Crystal record: BaSrCaPbSe4 (P1)

BaSrCaPbSe4 was built from Sr2CaPbSe4 (P2/m) by replacing 50% of the Sr by Ba in an ordered pattern, then rearranging the Ba and Sr atoms into a pattern of space group P1.

VASP relaxed the cell in HSE06, with PBE PAW potentials (Ca_sv, Se, Sr_sv, Ba_sv_GW, Pb_d), a 520 eV cutoff, Gaussian smearing of 0.02 eV, 25% exact exchange screened at 0.2 1/Å, and energies, forces and stresses corrected to twice the k-points along each axis by r2SCAN's change. A copy was also relaxed with r2SCAN (VASP).

Computing times, on virtual CPUs of a shared Intel Xeon server
Method | k-points | One run
HSE06 (VASP) | 2×2×1 | 23 min on 16 CPUs
r2SCAN (VASP) | 3×3×2 | 9.3 min on 16 CPUs
B1WC (VASP) | 2×2×1 | 11 min on 16 CPUs
One run is the wall time to compute the 24-atom cell from scratch, at fixed geometry with those k-points, plus any analysis of its bands, orbitals and charges, which differs between methods. Semilocal runs correct the energies, forces and stresses of HSE06 (VASP) for a coarse k-mesh, and a single run's time leaves them out.

Spin-orbit coupling is left out of the properties listed below, though the crystal holds Pb. The HSE06 k-mesh is coarse, which can put its gap about 0.1 eV off.

The crystal is triclinic (P1). Its primitive cell in POSCAR format:
BaSrCaPbSe4
1.0
7.6618 -4.4329 0.0031
-5.098 0.0024 -7.2567
7.6532 8.851 0.0046
Ca Se Ba Sr Pb
3 12 3 3 3
Direct
0.167 0.0017 0.3358
0.5003 0.0004 0.0032
0.8325 0.9982 0.6615
0.6783 0.243 0.8348
0.9991 0.2423 0.4988
0.3355 0.2409 0.1731
0.3313 0.7653 0.1722
0.6618 0.7564 0.8238
0.9939 0.7523 0.4976
0.8431 0.7575 0.1781
0.1728 0.7427 0.8372
0.5083 0.7495 0.4968
0.823 0.248 0.1672
0.1538 0.2517 0.8254
0.4991 0.2507 0.4953
0.9983 0.9992 0.9999
0.3346 0.9986 0.6658
0.5007 0.5029 0.002
0.6672 0.0021 0.3344
0.8341 0.4973 0.664
0.1649 0.4996 0.3338
0.9993 0.5002 0.0014
0.334 0.4992 0.6637
0.667 0.5003 0.3344

At 0 K, the machine-learned potential PET-MAD-S 1.6+D3(BJ) finds no imaginary vibration at the zone centre. In HSE06 another ordering, of space group P-1, lies 5 meV/atom lower.

Property | HSE06 | r2SCAN
Band gap (eV) | 2.82 | 2.43
Formation energy (eV/atom) | −1.819 | −1.910
Volume per atom (Å³) | 30.75 | 30.89

In HSE06 the gap is indirect; the valence edge is mainly Se p and Pb s; the conduction edge is mainly Ca d, Sr d and Ba d.